Computed properties of Sr2SnGeF8 (P4mm)

This crystal was built from Ba2SnGeF8 (P4mm; itself made from BaSnF4 by substitution) by replacing Ba by Sr.

Our DFT code relaxed the cell in r2SCAN+rVV10, with our DFT code's soft PAW datasets, plane waves to 500 eV, Gaussian smearing of 0.02 eV. That geometry also served for the hybrid HSE06@PBE (GPAW) and LDA (VASP). A copy was also relaxed with rVV10 (our DFT code).

Computing times, on virtual CPUs of a shared Intel Xeon (Granite Rapids) server
Method | k-points | One run
r2SCAN+rVV10 (our DFT code) | 6×6×3 | 58 s on 1 CPU
r2SCAN+rVV10 (VASP) | 6×6×3 | not given
rVV10 (our DFT code) | 6×6×3 | 25 s on 1 CPU
LDA (VASP) | 6×6×3 | not given
r2SCAN+SOC (our DFT code) | 6×6×3 | 6.7 min on 1 CPU
HSE06@PBE (GPAW) | 3×3×1 | not given
One run is the wall time to compute the 12-atom cell from scratch, at fixed geometry with those k-points, plus any analysis of its bands, orbitals and charges, which differs between methods.

A machine-learned potential finds that this structure, once disturbed, distorts and gains at least 45 meV per atom. A review of the runs doubts the harmonic-mean electron mass from r2SCAN+SOC (our DFT code), as the result may have an error that comes from the set-up or the analysis.

Property | Method and value
Band gap (eV) | r2SCAN+rVV10 gives 4.08, HSE06@PBE gives 4.61, rVV10 gives 3.66, LDA gives 3.63
Formation energy (eV/atom) | r2SCAN+rVV10 gives −3.299, rVV10 gives −3.191
Volume per atom (Å³) | r2SCAN+rVV10 gives 14.73, rVV10 gives 15.41
Harmonic-mean electron mass (m_e) | r2SCAN+rVV10 gives 0.711, rVV10 gives 0.719
Harmonic-mean hole mass (m_e) | rVV10 gives 5.34

In r2SCAN+rVV10 the gap is direct; the valence edge is mainly Sn s and F p; the conduction edge is mainly Ge p, Sn p and F p.

The crystal is tetragonal, P4mm (No. 99), with a = 4.178 Å, c = 10.127 Å. Its sites are F 2c (0, 1/2, 0.8092), 2c (0, 1/2, 0.1885), 2c (0, 1/2, 0.4961), 1a (0, 0, 0.3198), 1b (1/2, 1/2, 0.6757); Ge 1a (0, 0, 0.1380); Sn 1b (1/2, 1/2, 0.8826); Sr 1a (0, 0, 0.6272), 1b (1/2, 1/2, 0.3689). Sn has 5 F at 2.10 to 2.22 Å; Ge has 5 F at 1.84 to 2.15 Å.